Crystal record: BiAsF10 (P4/m)

This crystal was built from BiF5 (I4/m) by replacing 50% of the Bi by As in an ordered pattern.

The geometry is from PBE+D3(BJ) (our DFT code, 420 eV cutoff) under symmetry constraints. Single-point runs followed with the hybrid HSE06 (VASP). Values from the machine-learned potential SevenNet-0+D3(BJ) follow a separate relaxation.

Computing times, on virtual CPUs of a shared Intel Xeon (Granite Rapids) server
Method | k-points | One run
PBE+D3(BJ) (our DFT code) | 6×4×4 | 48 s on 1 CPU
r2SCAN+D3(BJ) (our DFT code) | 6×4×4 | 32 s on 1 CPU
HSE06 (VASP) | 4×2×2 | not given
SevenNet-0+D3(BJ) | n/a | under 1 s on 1 CPU
One run is the wall time to compute the 12-atom cell from scratch, at fixed geometry with those k-points, plus any analysis of its bands, orbitals and charges, which differs between methods.

A machine-learned potential finds that this structure, once disturbed, distorts and gains at least 41 meV per atom. Spin-orbit coupling is left out of the properties listed below, though the crystal holds Bi.

The crystal is tetragonal (P4/m). Its primitive cell in POSCAR format:
BiAsF10
1.0
0 0 -4.1559
0 6.6994 0
6.6994 0 0
F As Bi
10 1 1
Direct
0.5 0.7893 0.4335
0 0.2433 0.9203
0.5 0 0
0 0.5 0.5
0 0.7567 0.0797
0.5 0.2107 0.5665
0 0.0797 0.2433
0.5 0.5665 0.7893
0.5 0.4335 0.2107
0 0.9203 0.7567
0 0 0
0.5 0.5 0.5

Method | Band gap (eV) | Formation energy (eV/atom) | Volume per atom (Å³) | Bulk modulus (GPa)
PBE+D3(BJ) | 2.40 | −1.857 | 15.54 | 17
HSE06 | 4.28 | n/a | n/a | n/a
SevenNet-0+D3(BJ) | n/a | −1.826 | 15.83 | n/a

In PBE+D3(BJ) the gap is indirect; the valence edge is mainly F p; the conduction edge is mainly F p and Bi s. In VASP, PBE+D3(BJ) gives a volume per atom of 14.99 Å³.

At 0 K, PBE+D3(BJ) finds it unstable, with imaginary vibration at the zone centre (down to 359i cm⁻¹).